Relaxed structures: SrEuMg4Sb4

The amount of Ge in SrEuMg4Sb4 was varied, by putting it in place of one Sb atom (site 1 of 2) in cells of 20 and 10 atoms. In each cell the atoms and the lattice relaxed.

Ge substituting for Sb (site 1 of 2) in SrEuMg4Sb4 (P2/m), 12.5% Ge, spin-polarized, relaxed in PBEsol:
20
Lattice="-7.5668 4.6455 -0.0061 7.5668 4.6455 0.0061 -0.0061 4.6455 -8.0608" pbc="T T T"
Eu -0.01 4.646 -8.056
Eu -0.083 9.291 -7.971
Sb 1.846 6.955 -6.743
Sb 1.846 11.627 -6.743
Mg 4.793 6.841 -6.643
Mg -2.774 7.096 -6.649
Sb -1.926 4.646 -5.421
Mg -4.669 9.291 -5.365
Ge -1.885 9.291 -5.407
Mg 2.78 9.291 -5.392
Sr -0.059 7.029 -4.068
Sr -0.059 11.553 -4.068
Mg 4.803 4.646 -2.838
Mg -2.757 4.646 -2.686
Sb 1.842 4.646 -2.672
Sb 1.919 9.291 -2.652
Sb -1.866 2.302 -1.306
Mg 2.812 6.932 -1.339
Mg -4.754 7.005 -1.345
Sb -1.866 6.989 -1.306

Ge substituting for Sb (site 1 of 2) in SrEuMg4Sb4 (P2/m), 25% Ge, spin-polarized, relaxed in PBEsol:
10
Lattice="0 -4.5869 0 -7.5527 0 -0.0216 -0.0225 0 -8.0238" pbc="T T T"
Eu -0.097 0 -7.943
Sb -5.726 -2.293 -6.72
Mg -2.758 -2.293 -6.584
Mg -4.667 0 -5.366
Ge -1.905 0 -5.404
Sr -0.091 -2.293 -4.065
Mg -2.754 0 -2.826
Sb -5.706 0 -2.669
Mg -4.753 -2.293 -1.339
Sb -1.876 -2.293 -1.303
